Computed properties of Ba3LaN4 (I4/mmm)

Ba3LaN4 was modelled from Ba3LaO4 (I4/mmm) by replacing O by N.

Method
r2SCAN: meta-GGA DFT (our DFT code), gave the structure
PBEsol: plane-wave DFT (our DFT code), relaxed for itself

Computing times, on virtual CPUs of a shared Intel Xeon server
Method | k-points | One run
r2SCAN (our DFT code) | 9×9×9 | 2 min on 1 CPU
r2SCAN (VASP) | 9×9×9 | not given
PBEsol (our DFT code) | 9×9×9 | 82 s on 1 CPU
OFR2 (VASP) | 9×9×9 | not given
r2SCAN (our DFT code, second run) | 9×9×9 | 75 s on 1 CPU
HSE06 (our DFT code) | 7×7×7 | 96 s on 6 CPUs
HSE12s+SOC (our DFT code) | 7×7×7 | 6.8 min on 16 CPUs
One run is the wall time to compute the 8-atom cell from scratch, at fixed geometry with those k-points, plus any analysis of its bands, orbitals and charges, which differs between methods.

The density of states is a broadened average over interpolated bands, and can be 20% or more from the value at the Fermi level itself.

Structure
data_Ba3LaN4
_symmetry_space_group_name_H-M 'I4/mmm'
_symmetry_Int_Tables_number 139
_cell_length_a 5.873
_cell_length_b 5.873
_cell_length_c 9.941
_cell_angle_alpha 90
_cell_angle_beta 90
_cell_angle_gamma 90
loop_
_atom_site_label
_atom_site_fract_x
_atom_site_fract_y
_atom_site_fract_z
N1 0 0.5 0
N2 0 0 0.2808
Ba1 0 0 0
Ba2 0 0.5 0.25
La1 0 0 0.5

Properties
Property | r2SCAN | PBEsol
Formation energy (eV/atom) | −0.479 | −0.419
Volume per atom (Å³) | 21.43 | 20.66
Bulk modulus (GPa) | n/a | 72
Density of states at E_F (states/eV per atom) | 0.36 | 0.40
Shear modulus (GPa) | n/a | 39
Debye temperature from elasticity (K) | n/a | 305
Highest phonon at Γ (cm⁻¹) | n/a | 398

It has no band gap in r2SCAN, and the states at the Fermi level are mainly N p. It has none in HSE06 or HSE12s+SOC either. In VASP, r2SCAN gives a formation energy of −0.531 eV/atom. The machine-learned potential MACE-MPA-0 has no result, as it relaxes the crystal to another structure.

Stability
At 0 K, PBEsol finds it unstable, with imaginary vibration at the zone centre (down to 86i cm⁻¹).